Relaxed structures: VGe2

Shear strain was applied to VGe2 between [001] and [110]. The strain is the decrease of the right angle between them, in hundredths of a radian. Only the atoms relaxed in the strained cells.

VGe2 (I4/mmm), relaxed in AM05 (VASP):
{"group": "I4/mmm", "cell": {"a": 3.23, "c": 8.154}, "sites": [["Ge", "4e", 0, 0, 0.3389], ["V", "2a", 0, 0, 0]]}

VGe2 (I4/mmm), relaxed in HSE12s+SOC (our DFT code):
{"group": "I4/mmm", "cell": {"a": 3.23, "c": 8.148}, "sites": [["Ge", "4e", 0, 0, 0.3401], ["V", "2a", 0, 0, 0]]}

VGe2 (I4/mmm), +1.8% shear strain between [001] and [110], relaxed in r2SCAN (our DFT code):
{"group": "C2/m", "cell": {"a": 4.609, "b": 4.609, "c": 4.657, "beta": 118.62}, "sites": [["Ge", "4i", 0.1614, 0.5, 0.3217], ["V", "2a", 0, 0, 0]]}

VGe2 (I4/mmm), +1.8% shear strain between [001] and [110], relaxed in PBEsol (our DFT code):
{"group": "C2/m", "cell": {"a": 4.58, "b": 4.58, "c": 4.645, "beta": 118.5}, "sites": [["Ge", "4i", 0.1614, 0.5, 0.3218], ["V", "2a", 0, 0, 0]]}

VGe2 (I4/mmm), +1.8% shear strain between [001] and [110], relaxed in r2SCAN+D3(BJ)-ATM (our DFT code):
{"group": "C2/m", "cell": {"a": 4.589, "b": 4.589, "c": 4.641, "beta": 118.59}, "sites": [["Ge", "4i", 0.1615, 0.5, 0.3219], ["V", "2a", 0, 0, 0]]}

VGe2 (I4/mmm), +1.8% shear strain between [001] and [110], relaxed in HSE06 (our DFT code):
{"group": "C2/m", "cell": {"a": 4.582, "b": 4.581, "c": 4.64, "beta": 118.55}, "sites": [["Ge", "4i", 0.1612, 0.5, 0.3204], ["V", "2a", 0, 0, 0]]}

VGe2 (I4/mmm), +3.6% shear strain between [001] and [110], relaxed in r2SCAN (our DFT code):
{"group": "C2/m", "cell": {"a": 4.61, "b": 4.609, "c": 4.621, "beta": 117.83}, "sites": [["Ge", "4i", 0.1619, 0.5, 0.3217], ["V", "2a", 0, 0, 0]]}

VGe2 (I4/mmm), +3.6% shear strain between [001] and [110], relaxed in PBEsol (our DFT code):
{"group": "C2/m", "cell": {"a": 4.58, "b": 4.58, "c": 4.609, "beta": 117.71}, "sites": [["Ge", "4i", 0.1619, 0.5, 0.3218], ["V", "2a", 0, 0, 0]]}

VGe2 (I4/mmm), +3.6% shear strain between [001] and [110], relaxed in r2SCAN+D3(BJ)-ATM (our DFT code):
{"group": "C2/m", "cell": {"a": 4.589, "b": 4.589, "c": 4.605, "beta": 117.8}, "sites": [["Ge", "4i", 0.162, 0.5, 0.322], ["V", "2a", 0, 0, 0]]}

VGe2 (I4/mmm), +3.6% shear strain between [001] and [110], relaxed in HSE06 (our DFT code):
{"group": "C2/m", "cell": {"a": 4.582, "b": 4.581, "c": 4.604, "beta": 117.76}, "sites": [["Ge", "4i", 0.162, 0.5, 0.3205], ["V", "2a", 0, 0, 0]]}

VGe2 (I4/mmm), +5.4% shear strain between [001] and [110], relaxed in r2SCAN (our DFT code):
{"group": "C2/m", "cell": {"a": 4.611, "b": 4.609, "c": 4.585, "beta": 117.04}, "sites": [["Ge", "4i", 0.1624, 0.5, 0.3217], ["V", "2a", 0, 0, 0]]}

VGe2 (I4/mmm), +5.4% shear strain between [001] and [110], relaxed in PBEsol (our DFT code):
{"group": "C2/m", "cell": {"a": 4.581, "b": 4.58, "c": 4.574, "beta": 116.91}, "sites": [["Ge", "4i", 0.1624, 0.5, 0.3218], ["V", "2a", 0, 0, 0]]}

VGe2 (I4/mmm), +5.4% shear strain between [001] and [110], relaxed in AM05 (VASP):
{"group": "C2/m", "cell": {"a": 4.57, "b": 4.568, "c": 4.566, "beta": 116.89}, "sites": [["Ge", "4i", 0.1625, 0.5, 0.3223], ["V", "2a", 0, 0, 0]]}

VGe2 (I4/mmm), +5.4% shear strain between [001] and [110], relaxed in r2SCAN+D3(BJ)-ATM (our DFT code):
{"group": "C2/m", "cell": {"a": 4.59, "b": 4.589, "c": 4.569, "beta": 117.01}, "sites": [["Ge", "4i", 0.1625, 0.5, 0.322], ["V", "2a", 0, 0, 0]]}

VGe2 (I4/mmm), +5.4% shear strain between [001] and [110], relaxed in HSE06 (our DFT code):
{"group": "C2/m", "cell": {"a": 4.583, "b": 4.581, "c": 4.569, "beta": 116.96}, "sites": [["Ge", "4i", 0.1628, 0.5, 0.3206], ["V", "2a", 0, 0, 0]]}

VGe2 (I4/mmm), +5.4% shear strain between [001] and [110], relaxed in HSE12s+SOC (our DFT code):
{"group": "C2/m", "cell": {"a": 4.569, "b": 4.568, "c": 4.563, "beta": 116.9}, "sites": [["Ge", "4i", 0.163, 0.5, 0.32], ["V", "2a", 0, 0, 0]]}
